Crystal record: La2AgCu (Pmn21)

The starting structure is a calculated one from the Open Quantum Materials Database.

r2SCAN: meta-GGA DFT (our DFT code), gave the structure
HSE06: hybrid DFT (our DFT code), at the r2SCAN geometry
PBEsol: plane-wave DFT (our DFT code), relaxed for itself
HISS+SOC: hybrid DFT (our DFT code), at the r2SCAN geometry

Computing times, on virtual CPUs of a shared AMD EPYC server
Method | k-points | One run
r2SCAN (our DFT code) | 8×5×7 | 3 min on 1 CPU
r2SCAN (VASP) | 8×5×7 | not given
PBEsol (our DFT code) | 8×5×7 | 2.2 min on 1 CPU
r2SCAN+SOC (our DFT code) | 8×5×7 | 4.7 min on 4 CPUs
HSE06 (our DFT code) | 8×5×7 | 1.8 min on 8 CPUs
HISS+SOC (our DFT code) | 8×5×7 | 7.9 min on 16 CPUs
One run is the wall time to compute the 8-atom cell from scratch, at fixed geometry with those k-points, plus any analysis of its bands, orbitals and charges, which differs between methods.

HSE06 tends to make a metal's bands too wide and its moments too large, so a GGA is often nearer to measurement. HISS+SOC tends to make a metal's bands too wide and its moments too large, so a GGA is often nearer to measurement. HISS is a doubly range-separated hybrid on PBE, with exact exchange only at middle range. The density of states is a broadened average over interpolated bands, and can be 20% or more from the value at the Fermi level itself.

Property | Method and value
Formation energy (eV/atom) | r2SCAN gives −0.198, PBEsol gives −0.165
Volume per atom (Å³) | r2SCAN gives 26.82, PBEsol gives 25.52
Bulk modulus (GPa) | PBEsol gives 56
Density of states at E_F (states/eV per atom) | r2SCAN gives 0.67, HSE06 gives 0.52, PBEsol gives 0.84, HISS+SOC gives 0.51
Shear modulus (GPa) | PBEsol gives 14
Debye temperature from elasticity (K) | PBEsol gives 159
Highest phonon at Γ (cm⁻¹) | PBEsol gives 142

It has no band gap in r2SCAN. It has none in HSE06 or HISS+SOC either. The machine-learned potential SevenNet-0 disagrees on the Debye temperature from elasticity, giving 115 K.

At 0 K, PBEsol finds no imaginary vibration at the zone centre.

data_La2AgCu
_symmetry_space_group_name_H-M 'Pmn21'
_symmetry_Int_Tables_number 31
_cell_length_a 4.801
_cell_length_b 7.732
_cell_length_c 5.778
_cell_angle_alpha 90
_cell_angle_beta 90
_cell_angle_gamma 90
loop_
_atom_site_label
_atom_site_fract_x
_atom_site_fract_y
_atom_site_fract_z
Cu1 0 0.2145 0.5121
Ag1 0 0.7153 0.2443
La1 0 0.0727 0.0172
La2 0 0.5695 0.7445